Computed properties of K2CoNiF6 (P4/mmm)

The starting structure is that of KNiF3 (Pm-3m), with half of the Ni replaced by Co in one ordered arrangement. The last PBEsol run on this cell left a force of 0.09 eV/Å and a stress of 1.9 GPa, so it isn't at rest in the electronic state that this run found.

We optimised the atoms and lattice with plane-wave PBEsol in VASP, keeping the symmetry. For comparison we relaxed it with the machine-learned potential MACE-MPA-0.

Computing times, on virtual CPUs of a shared server
Method | k-points | One run
PBEsol (VASP) | 8×8×4 | 5 min on 8 CPUs
MACE-MPA-0 | n/a | under 1 s on 1 CPU
One run is the wall time to compute the 10-atom cell from scratch, at fixed geometry with those k-points, plus any analysis of its bands, orbitals and charges, which differs between methods.

The density of states is a broadened average over interpolated bands, and can be 20% or more from the value at the Fermi level itself. PBEsol often misses the gap of magnetic compounds like this one. The spins were started parallel, and another order may lie lower. A review of the runs doubts the spin moment per atom, density of states, formation energy and volume per atom from PBEsol (VASP), as the run may have ended in a false, metastable or unconverged electronic or spin state. A review of the runs doubts the volume per atom from PBEsol (VASP), as the cell may not be fully relaxed.

The crystal is tetragonal (P4/mmm). Its primitive cell in POSCAR format:
K2CoNiF6
1.0
-4.0067 0 0
0 -4.0067 0
0 0 8.062
F K Co Ni
6 2 1 1
Direct
0.5 0.5 0.7486
0 0.5 0
0.5 0 0
0.5 0.5 0.2514
0 0.5 0.5
0.5 0 0.5
0 0 0.7445
0 0 0.2555
0.5 0.5 0
0.5 0.5 0.5

Property | PBEsol | MACE-MPA-0
Formation energy (eV/atom) | −2.119 | n/a
Spin moment per atom (μB) | 0.34 | n/a
Volume per atom (Å³) | 12.94 | 13.89
Bulk modulus (GPa) | n/a | 61
Density of states at E_F (states/eV per atom) | 0.78 | n/a

It has no band gap in PBEsol, and the states at the Fermi level are mainly Co d and Ni d. In GPAW, PBEsol converged to another spin state. Local-orbital LDA in the program CP2K has no result, as it didn't converge within the allowed steps.

At 0 K, MACE-MPA-0 finds no imaginary vibration in a supercell of 40 atoms.